Relaxed structures: Sc2Zn3In3

In Sc2Zn3In3, one Sc atom in 8 was replaced by Nb or Lu. All runs used one cell of 32 atoms, in which the atoms and the lattice relaxed.

Sc2Zn3In3 (Pmmm), relaxed in HISS:
{"group": "Pmmm", "cell": {"a": 4.28, "b": 4.293, "c": 8.48}, "sites": [["In", "1b", 0.5, 0, 0], ["In", "1d", 0.5, 0, 0.5], ["In", "1g", 0, 0.5, 0.5], ["Sc", "2q", 0, 0, 0.2447], ["Zn", "1e", 0, 0.5, 0], ["Zn", "2t", 0.5, 0.5, 0.2373]]}

Nb substituting for Sc in Sc2Zn3In3 (Pmmm), 1 in 8, relaxed in r2SCAN:
{"group": "Fmm2", "cell": {"a": 8.517, "b": 16.94, "c": 16.891}, "sites": [["In", "8b", 0.25, 0.25, 0.2507], ["In", "8b", 0.25, 0.25, 0.4997], ["In", "8c", 0, 0.1245, 0.751], ["In", "8c", 0, 0.125, 0.2506], ["In", "8d", 0.2469, 0, 0.9993], ["In", "8d", 0.2483, 0, 0.7513], ["Nb", "4a", 0, 0, 0.8772], ["Sc", "4a", 0, 0, 0.124], ["Sc", "4a", 0, 0, 0.3785], ["Sc", "4a", 0, 0, 0.62], ["Sc", "8c", 0, 0.2484, 0.3782], ["Sc", "8c", 0, 0.2499, 0.1224], ["Zn", "8c", 0, 0.1235, 0.9975], ["Zn", "8c", 0, 0.1251, 0.4992], ["Zn", "16e", 0.2447, 0.1237, 0.882], ["Zn", "16e", 0.2497, 0.1247, 0.1181]]}

Nb substituting for Sc in Sc2Zn3In3 (Pmmm), 1 in 8, relaxed in PBEsol:
{"group": "Fmm2", "cell": {"a": 8.451, "b": 16.812, "c": 16.731}, "sites": [["In", "8b", 0.25, 0.25, 0.2507], ["In", "8b", 0.25, 0.25, 0.4998], ["In", "8c", 0, 0.1245, 0.7508], ["In", "8c", 0, 0.125, 0.2506], ["In", "8d", 0.2469, 0, 0.9994], ["In", "8d", 0.2484, 0, 0.7512], ["Nb", "4a", 0, 0, 0.877], ["Sc", "4a", 0, 0, 0.124], ["Sc", "4a", 0, 0, 0.3784], ["Sc", "4a", 0, 0, 0.6201], ["Sc", "8c", 0, 0.2486, 0.3781], ["Sc", "8c", 0, 0.25, 0.1225], ["Zn", "8c", 0, 0.1236, 0.9977], ["Zn", "8c", 0, 0.125, 0.4992], ["Zn", "16e", 0.2451, 0.1238, 0.8819], ["Zn", "16e", 0.2493, 0.1248, 0.1183]]}

Nb substituting for Sc in Sc2Zn3In3 (Pmmm), 1 in 8, relaxed in r2SCAN+SOC:
{"group": "Fmm2", "cell": {"a": 8.512, "b": 16.944, "c": 16.883}, "sites": [["In", "8b", 0.25, 0.25, 0.0003], ["In", "8b", 0.25, 0.25, 0.2493], ["In", "8c", 0, 0.1245, 0.249], ["In", "8c", 0, 0.125, 0.7494], ["In", "8d", 0.2469, 0, 0.0007], ["In", "8d", 0.2483, 0, 0.2487], ["Nb", "4a", 0, 0, 0.1229], ["Sc", "4a", 0, 0, 0.38], ["Sc", "4a", 0, 0, 0.6216], ["Sc", "4a", 0, 0, 0.876], ["Sc", "8c", 0, 0.2484, 0.6219], ["Sc", "8c", 0, 0.2499, 0.8776], ["Zn", "8c", 0, 0.1235, 0.0025], ["Zn", "8c", 0, 0.1251, 0.5008], ["Zn", "16e", 0.2448, 0.1238, 0.118], ["Zn", "16e", 0.2496, 0.1247, 0.8819]]}

Nb substituting for Sc in Sc2Zn3In3 (Pmmm), 1 in 8, relaxed in HISS:
{"group": "Fmm2", "cell": {"a": 8.527, "b": 17.011, "c": 16.912}, "sites": [["In", "8b", 0.25, 0.25, 0.2508], ["In", "8b", 0.25, 0.25, 0.4996], ["In", "8c", 0, 0.1243, 0.7512], ["In", "8c", 0, 0.125, 0.2509], ["In", "8d", 0.2458, 0, 0.9989], ["In", "8d", 0.2477, 0, 0.7516], ["Nb", "4a", 0, 0, 0.8764], ["Sc", "4a", 0, 0, 0.1249], ["Sc", "4a", 0, 0, 0.3782], ["Sc", "4a", 0, 0, 0.6199], ["Sc", "8c", 0, 0.2484, 0.3778], ["Sc", "8c", 0, 0.2498, 0.1228], ["Zn", "8c", 0, 0.1232, 0.9973], ["Zn", "8c", 0, 0.1252, 0.499], ["Zn", "16e", 0.244, 0.1236, 0.8815], ["Zn", "16e", 0.2497, 0.1246, 0.1187]]}

Nb substituting for Sc in Sc2Zn3In3 (Pmmm), 1 in 8, relaxed in HSE06:
{"group": "Fmm2", "cell": {"a": 8.556, "b": 17.085, "c": 16.958}, "sites": [["In", "8b", 0.25, 0.25, 0.2508], ["In", "8b", 0.25, 0.25, 0.4997], ["In", "8c", 0, 0.1242, 0.7512], ["In", "8c", 0, 0.125, 0.2509], ["In", "8d", 0.246, 0, 0.9989], ["In", "8d", 0.2479, 0, 0.7516], ["Nb", "4a", 0, 0, 0.8764], ["Sc", "4a", 0, 0, 0.1249], ["Sc", "4a", 0, 0, 0.3782], ["Sc", "4a", 0, 0, 0.6199], ["Sc", "8c", 0, 0.2485, 0.3778], ["Sc", "8c", 0, 0.2498, 0.1229], ["Zn", "8c", 0, 0.1232, 0.9973], ["Zn", "8c", 0, 0.1252, 0.499], ["Zn", "16e", 0.2442, 0.1236, 0.8815], ["Zn", "16e", 0.2496, 0.1246, 0.1187]]}

Lu substituting for Sc in Sc2Zn3In3 (Pmmm), 1 in 8, relaxed in r2SCAN:
{"group": "Fmm2", "cell": {"a": 8.566, "b": 17.086, "c": 17.006}, "sites": [["In", "8b", 0.25, 0.25, 0.2501], ["In", "8b", 0.25, 0.25, 0.4999], ["In", "8c", 0, 0.1253, 0.7502], ["In", "8c", 0, 0.1258, 0.2515], ["In", "8d", 0.2463, 0, 0.4986], ["In", "8d", 0.2481, 0, 0.7514], ["Lu", "4a", 0, 0, 0.1216], ["Sc", "4a", 0, 0, 0.3771], ["Sc", "4a", 0, 0, 0.6223], ["Sc", "4a", 0, 0, 0.8788], ["Sc", "8c", 0, 0.249, 0.122], ["Sc", "8c", 0, 0.25, 0.8782], ["Zn", "8c", 0, 0.1253, 0.5001], ["Zn", "8c", 0, 0.126, 0.9984], ["Zn", "16e", 0.247, 0.1257, 0.618], ["Zn", "16e", 0.2499, 0.1254, 0.3818]]}

Lu substituting for Sc in Sc2Zn3In3 (Pmmm), 1 in 8, relaxed in PBEsol:
{"group": "Fmm2", "cell": {"a": 8.495, "b": 16.959, "c": 16.847}, "sites": [["In", "8b", 0.25, 0.25, 0.0001], ["In", "8b", 0.25, 0.25, 0.2499], ["In", "8c", 0, 0.1253, 0.2498], ["In", "8c", 0, 0.1258, 0.7485], ["In", "8d", 0.2463, 0, 0.5014], ["In", "8d", 0.2481, 0, 0.2486], ["Lu", "4a", 0, 0, 0.8784], ["Sc", "4a", 0, 0, 0.1212], ["Sc", "4a", 0, 0, 0.3776], ["Sc", "4a", 0, 0, 0.6229], ["Sc", "8c", 0, 0.2491, 0.8779], ["Sc", "8c", 0, 0.25, 0.1219], ["Zn", "8c", 0, 0.1253, 0.4999], ["Zn", "8c", 0, 0.126, 0.0016], ["Zn", "16e", 0.247, 0.1257, 0.3819], ["Zn", "16e", 0.2499, 0.1254, 0.6183]]}

Lu substituting for Sc in Sc2Zn3In3 (Pmmm), 1 in 8, relaxed in r2SCAN+SOC:
{"group": "Fmm2", "cell": {"a": 8.564, "b": 17.085, "c": 16.993}, "sites": [["In", "8b", 0.25, 0.25, 0.0001], ["In", "8b", 0.25, 0.25, 0.2499], ["In", "8c", 0, 0.1253, 0.2498], ["In", "8c", 0, 0.1258, 0.7485], ["In", "8d", 0.2464, 0, 0.5013], ["In", "8d", 0.2481, 0, 0.2486], ["Lu", "4a", 0, 0, 0.8783], ["Sc", "4a", 0, 0, 0.1212], ["Sc", "4a", 0, 0, 0.3777], ["Sc", "4a", 0, 0, 0.6228], ["Sc", "8c", 0, 0.2491, 0.878], ["Sc", "8c", 0, 0.25, 0.1218], ["Zn", "8c", 0, 0.1253, 0.5], ["Zn", "8c", 0, 0.1259, 0.0015], ["Zn", "16e", 0.2471, 0.1257, 0.382], ["Zn", "16e", 0.25, 0.1254, 0.6182]]}

Lu substituting for Sc in Sc2Zn3In3 (Pmmm), 1 in 8, relaxed in HISS:
{"group": "Fmm2", "cell": {"a": 8.586, "b": 17.196, "c": 17.04}, "sites": [["In", "8b", 0.25, 0.25, 0.2502], ["In", "8b", 0.25, 0.25, 0.4998], ["In", "8c", 0, 0.1253, 0.7504], ["In", "8c", 0, 0.1259, 0.2515], ["In", "8d", 0.246, 0, 0.4985], ["In", "8d", 0.2477, 0, 0.7516], ["Lu", "4a", 0, 0, 0.122], ["Sc", "4a", 0, 0, 0.3765], ["Sc", "4a", 0, 0, 0.6228], ["Sc", "4a", 0, 0, 0.8787], ["Sc", "8c", 0, 0.249, 0.1224], ["Sc", "8c", 0, 0.25, 0.3778], ["Zn", "8c", 0, 0.1252, 0.4999], ["Zn", "8c", 0, 0.1262, 0.9983], ["Zn", "16e", 0.2466, 0.1258, 0.6186], ["Zn", "16e", 0.2498, 0.1254, 0.3812]]}

Lu substituting for Sc in Sc2Zn3In3 (Pmmm), 1 in 8, relaxed in HSE06:
{"group": "Fmm2", "cell": {"a": 8.616, "b": 17.274, "c": 17.067}, "sites": [["In", "8b", 0.25, 0.25, 0.0002], ["In", "8b", 0.25, 0.25, 0.2498], ["In", "8c", 0, 0.1253, 0.2496], ["In", "8c", 0, 0.1259, 0.7484], ["In", "8d", 0.2459, 0, 0.5015], ["In", "8d", 0.2476, 0, 0.2484], ["Lu", "4a", 0, 0, 0.8781], ["Sc", "4a", 0, 0, 0.1213], ["Sc", "4a", 0, 0, 0.3773], ["Sc", "4a", 0, 0, 0.6234], ["Sc", "8c", 0, 0.2491, 0.8776], ["Sc", "8c", 0, 0.25, 0.6222], ["Zn", "8c", 0, 0.1253, 0.5001], ["Zn", "8c", 0, 0.1262, 0.0018], ["Zn", "16e", 0.2466, 0.1259, 0.3814], ["Zn", "16e", 0.2499, 0.1254, 0.6188]]}
